Relaxed structures: RhCu3Al8

In RhCu3Al8, every Rh atom was replaced by Co, Ni, Ir or Pt. Each began in the structure of RhCu3Al8, and the atoms and the lattice relaxed within its symmetry.

PtCu3Al8 (C2), relaxed in PBE (VASP):
{"group": "C2", "cell": {"a": 7.761, "b": 6.082, "c": 7.956, "beta": 101.73}, "sites": [["Al", "4c", 0.0441, 0.2184, 0.7041], ["Al", "4c", 0.0509, 0.7174, 0.207], ["Al", "4c", 0.2011, 0.0303, 0.0466], ["Al", "4c", 0.202, 0.5329, 0.544], ["Cu", "2b", 0, 0.8771, 0.5], ["Cu", "4c", 0.2424, 0.8742, 0.7405], ["Pt", "2a", 0, 0.3768, 0]]}
